Relaxed structures: ZrTa2C3

One point defect at a time was put into ZrTa2C3: Zr vacancy; Ta vacancy (site 1 of 2); C interstitial. The perfect cell has 24 atoms. Its lattice was held, and the atoms relaxed.

ZrTa2C3 (Pmmn), relaxed in PBE (VASP):
{"group": "Pmmn", "origin": 2, "cell": {"a": 3.213, "b": 4.558, "c": 9.649}, "sites": [["C", "2b", 0.25, 0.75, 0.2412], ["C", "2b", 0.25, 0.75, 0.592], ["C", "2b", 0.25, 0.75, 0.9179], ["Ta", "2a", 0.25, 0.25, 0.2459], ["Ta", "2a", 0.25, 0.25, 0.9197], ["Zr", "2a", 0.25, 0.25, 0.5855]]}

A neutral Zr vacancy in ZrTa2C3 (Pmmn), 24-atom cell, relaxed in PBE (VASP):
23
Lattice="-3.2128 4.5577 0 -3.2128 -4.5577 0 3.2128 0 9.649" pbc="T T T"
C -3.213 -2.282 0.792
Ta -3.213 0 0.751
C -3.213 2.282 0.792
Ta 0 0 0.907
C -4.799 0 2.302
C -1.627 0 2.302
Ta -1.606 -2.279 2.417
Ta -1.606 2.279 2.417
C -3.213 -2.232 3.903
C -3.213 2.232 3.903
Zr -3.213 0 3.989
Zr -1.606 -2.279 5.578
Zr -1.606 2.279 5.578
C -1.641 0 5.801
C 1.641 0 5.801
Ta 0 0 7.171
C 0 -2.268 7.308
Ta -3.213 0 7.291
C 0 2.268 7.308
Ta -1.606 -2.279 8.87
C -1.607 0 8.872
C 1.607 0 8.872
Ta -1.606 2.279 8.87

A neutral Ta vacancy (site 1 of 2) in ZrTa2C3 (Pmmn), 24-atom cell, relaxed in PBE (VASP):
23
Lattice="-3.2128 4.5577 0 -3.2128 -4.5577 0 3.2128 0 9.649" pbc="T T T"
Ta -3.213 0 0.67
C -3.213 -2.287 0.788
Ta 0 0 0.8
C -3.213 2.287 0.788
C -4.822 0 2.334
C -1.603 0 2.334
Ta -1.606 -2.279 2.388
Ta -1.606 2.279 2.388
C -3.213 -2.288 3.931
C -3.213 2.288 3.931
Zr -3.213 0 3.978
Zr 0 0 4.077
Zr -1.606 -2.279 5.699
C -1.681 0 5.655
C 1.681 0 5.655
Zr -1.606 2.279 5.699
Ta -3.213 0 7.209
C 0 -2.375 7.356
C 0 2.375 7.356
Ta -1.606 -2.279 8.819
Ta -1.606 2.279 8.819
C -1.635 0 8.913
C 1.635 0 8.913

A neutral C interstitial in ZrTa2C3 (Pmmn), 24-atom cell, relaxed in PBE (VASP):
25
Lattice="-3.2128 4.5577 0 -3.2128 -4.5577 0 3.2128 0 9.649" pbc="T T T"
C -3.247 -2.265 0.74
C -3.178 2.293 0.74
Ta -3.256 0.002 0.787
Ta 0.043 0.002 0.787
Ta -1.606 -2.112 2.071
C -4.819 -0.115 2.219
C -1.606 0.012 2.33
Ta -1.606 2.186 2.344
C -1.606 -2.971 3.923
C -2.98 -2.337 3.959
Zr -3.254 -0.065 4.02
Zr 0.041 -0.065 4.02
C -3.445 2.221 3.959
C -1.606 -0.02 5.731
Zr -1.606 2.226 5.66
C 1.606 -0.095 5.829
Zr -1.606 -2.244 5.911
Ta -3.231 -0.014 7.279
Ta 0.018 -0.014 7.279
C 0.034 -2.282 7.363
C -0.034 2.276 7.363
C -1.606 -0.004 8.844
Ta -1.606 2.264 8.814
Ta -1.606 -2.297 8.928
C 1.606 -0.01 8.872
